Y2Pt4ZnAl3 (P-4m2)

This crystal was modelled from Y2Pt4ZnGa3 (P-4m2) by replacing Ga by Al.

How was it computed?
VASP relaxed the cell in r2SCAN, with PBE PAW potentials (Al, Zn, Y_sv, Pt), a 450 eV cutoff, Gaussian smearing of 0.1 eV. A copy was also relaxed with PBEsol (VASP) and the machine-learned potential SevenNet-0.

Computing times, on virtual CPUs of a shared Intel Xeon server
Method | k-points | One run
r2SCAN (VASP) | 8×8×3 | 5 min on 2 CPUs
PBEsol (VASP) | 8×8×3 | 2.1 min on 1 CPU
SCAN (VASP) | 8×8×3 | 6 min on 2 CPUs
SevenNet-0 | n/a | under 1 s on 1 CPU
One run is the wall time to compute the 10-atom cell from scratch, at fixed geometry with those k-points, plus any analysis of its bands, orbitals and charges, which differs between methods.

Optical values are for the mean permittivity over polarisations, from direct transitions, broadened by 0.1 eV or more, and lack excitons, local fields and phonons. They have a k-mesh of their own (12×12×4), which can leave them a few per cent off. Free electrons have Gaussian fillings of 0.2 eV here, and an assumed damping of 0.1 eV. In tests on known metals, the reflectance of orange or red light was typically 5 points off, but up to 30 in coloured ones such as copper and gold. In tests on known crystals, the index and extinction at 193 nm were typically 0.1 off, and at times 0.6. The density of states is a broadened average over interpolated bands, and can be 20% or more from the value at the Fermi level itself.

Where are the atoms?
Tetragonal, P-4m2 (No. 115), with a = 4.090 Å, c = 10.841 Å
Zn 1c (1/2, 1/2, 1/2)
Al 1d (0, 0, 1/2), 2g (1/2, 0, 0.1302)
Y 2g (0, 1/2, 0.2548)
Pt 1a (0, 0, 0), 1b (1/2, 1/2, 0), 2g (1/2, 0, 0.3562)

What is known of its stability?
At 0 K, SevenNet-0 finds no imaginary vibration in a supercell of 40 atoms.

What does the calculation predict?
Property | r2SCAN | PBEsol | SevenNet-0
Formation energy (eV/atom) | −1.143 | −1.028 | −1.077
Volume per atom (Å³) | 18.13 | 17.85 | 18.59
Reflectance at 589 nm (%) | 62.2 | 59.0 | n/a
Refractive index at 589 nm | 1.78 | 1.73 | n/a
Extinction coefficient at 193 nm | 1.82 | 1.77 | n/a
Bulk modulus (GPa) | n/a | n/a | 125
Density of states at E_F (states/eV per atom) | 0.46 | 0.48 | n/a

It has no band gap in r2SCAN, and the states at the Fermi level are mainly Pt d, Y d and Pt p.